Crystal record: CsZn2 (Imma)

This crystal was built from CsHg2 (Imma) by replacing Hg by Zn.

Our DFT code relaxed the cell in r2SCAN, with our DFT code's soft PAW datasets, plane waves to 500 eV, Gaussian smearing of 0.1 eV. That geometry also served for TASK (VASP). A copy was also relaxed with PBEsol (our DFT code).

Computing times, on virtual CPUs of a shared Intel Xeon server
Method | k-points | One run
r2SCAN (our DFT code) | 8×8×8 | 3 min on 1 CPU
PBEsol (our DFT code) | 8×8×8 | 2 min on 1 CPU
r2SCAN+SOC (our DFT code) | 8×8×8 | 3.3 min on 2 CPUs
TASK (VASP) | 8×8×8 | not given
HSEsol+SOC (our DFT code) | 7×7×7 | 7.2 min on 16 CPUs
One run is the wall time to compute the 6-atom cell from scratch, at fixed geometry with those k-points, plus any analysis of its bands, orbitals and charges, which differs between methods.

The cell's proportions changed by 43% as it relaxed. A machine-learned potential finds that this structure, once disturbed, distorts and gains at least 18 meV per atom. TASK is a meta-GGA for band gaps, whose exchange depends strongly on the kinetic energy density, with LDA correlation. The density of states is a broadened average over interpolated bands, and can be 20% or more from the value at the Fermi level itself.

The crystal is orthorhombic (Imma). Its primitive cell in JSON:
{"lattice_angstrom": [[-2.3585, 4.319, 5.6057], [2.3585, -4.319, 5.6057], [2.3585, 4.319, -5.6057]], "species": ["Cs", "Cs", "Zn", "Zn", "Zn", "Zn"], "fractional": [[0.8114, 0.0614, 0.75], [0.1886, 0.9386, 0.25], [0.3346, 0.7305, 0.6041], [0.6654, 0.2695, 0.3959], [0.6263, 0.7305, 0.8959], [0.3737, 0.2695, 0.1041]]}

Property | Method and value
Formation energy (eV/atom) | r2SCAN gives 0.123, PBEsol gives 0.194
Volume per atom (Å³) | r2SCAN gives 38.07, PBEsol gives 35.93
Density of states at E_F (states/eV per atom) | r2SCAN gives 0.49, PBEsol gives 0.57, TASK gives 0.38
Highest phonon at Γ (cm⁻¹) | r2SCAN gives 276, PBEsol gives 270

It has no band gap in r2SCAN, and the states at the Fermi level are mainly Zn p and Cs s. It has none in HSEsol+SOC either. The machine-learned potential PET-OMat-S has no result, as it relaxes the crystal to another structure.

At 0 K, r2SCAN finds it unstable, with imaginary vibration at the zone centre (down to 47i cm⁻¹). In r2SCAN it is unstable against its elements.